Relaxed structures: BP

One point defect at a time was put into strained BP: B vacancy; P-on-B antisite. The perfect cell has 32 atoms. Its lattice was held, and the atoms relaxed.

BP (I-4m2), under +1.5% of biaxial strain in the (001) plane, relaxed in PBE:
{"group": "I-4m2", "cell": {"a": 3.264, "c": 4.519}, "sites": [["B", "2a", 0, 0, 0], ["P", "2c", 0, 0.5, 0.25]]}

A neutral B vacancy in BP (I-4m2), under +1.5% of biaxial strain in the (001) plane, 32-atom cell, spin-polarized, relaxed in PBE:
{"group": "I-42m", "cell": {"a": 9.233, "c": 9.038}, "sites": [["B", "2b", 0, 0, 0.5], ["B", "4c", 0, 0.5, 0], ["B", "8i", 0.2488, 0.2488, 0.5], ["B", "16j", 0.0003, 0.2495, 0.7511], ["P", "8i", 0.1239, 0.1239, 0.6259], ["P", "8i", 0.1288, 0.1288, 0.1256], ["P", "16j", 0.1251, 0.3749, 0.3752]]}

A neutral P-on-B antisite in BP (I-4m2), under +1.5% of biaxial strain in the (001) plane, 32-atom cell, relaxed in PBE:
{"group": "I-42m", "cell": {"a": 9.233, "c": 9.038}, "sites": [["B", "2b", 0, 0, 0.5], ["B", "4c", 0, 0.5, 0], ["B", "8i", 0.2465, 0.2465, 0.499], ["B", "16j", 0.001, 0.2526, 0.7476], ["P", "2a", 0, 0, 0], ["P", "8i", 0.1235, 0.1235, 0.6249], ["P", "8i", 0.1399, 0.1399, 0.1388], ["P", "16j", 0.124, 0.3753, 0.8762]]}
